Computed properties of NaAlZr2O6 (Pmm2)

This crystal was derived from LiAlTi2O6 (Pmm2; itself made from PbTiO3 by substitution) by replacing Ti by Zr, then replacing Li by Na.

Structure relaxed by r2SCAN in the program VASP. Also run on that structure: the hybrid HSE06@PBE (GPAW). Relaxed separately: PBEsol (VASP) and the machine-learned potential SevenNet-l3i5+D3(BJ).

Computing times, on virtual CPUs of a shared Intel Xeon server
Method | k-points | One run
r2SCAN (VASP) | 8×3×7 | not given
PBEsol (VASP) | 8×3×7 | not given
HSE06@PBE (GPAW) | 5×2×4 | 2.7 min on 6 CPUs
SevenNet-l3i5+D3(BJ) | n/a | under 1 s on 1 CPU
One run is the wall time to compute the 10-atom cell from scratch, at fixed geometry with those k-points, plus any analysis of its bands, orbitals and charges, which differs between methods.

A machine-learned potential finds that this structure, once disturbed, distorts and gains at least 28 meV per atom.

Orthorhombic, Pmm2 (No. 25), with a = 3.568 Å, b = 9.206 Å, c = 4.047 Å
Na 1b (0, 1/2, 0.053)
O 1c (1/2, 0, 0.281), 2g (0, 0.170, 0.577), 2h (1/2, 0.307, 0.054), 1d (1/2, 1/2, 0.554)
Al 1a (0, 0, 0.362)
Zr 2h (1/2, 0.278, 0.553)

Na has 8 O at 2.52 to 2.70 Å; Zr has 5 O at 2.04 to 2.05 Å; Al has 4 O at 1.79 to 1.81 Å.

At 0 K, SevenNet-l3i5+D3(BJ) finds it unstable, with imaginary vibration at the zone centre (down to 197i cm⁻¹).

Property | Method and value
Band gap (eV) | r2SCAN gives 2.90, HSE06@PBE gives 3.99, PBEsol gives 2.26
Formation energy (eV/atom) | r2SCAN gives −3.108, PBEsol gives −2.889, SevenNet-l3i5+D3(BJ) gives −2.799
Volume per atom (Å³) | r2SCAN gives 13.29, PBEsol gives 13.31, SevenNet-l3i5+D3(BJ) gives 13.33
Harmonic-mean electron mass (m_e) | PBEsol gives 0.493

In r2SCAN the valence edge is mainly O p.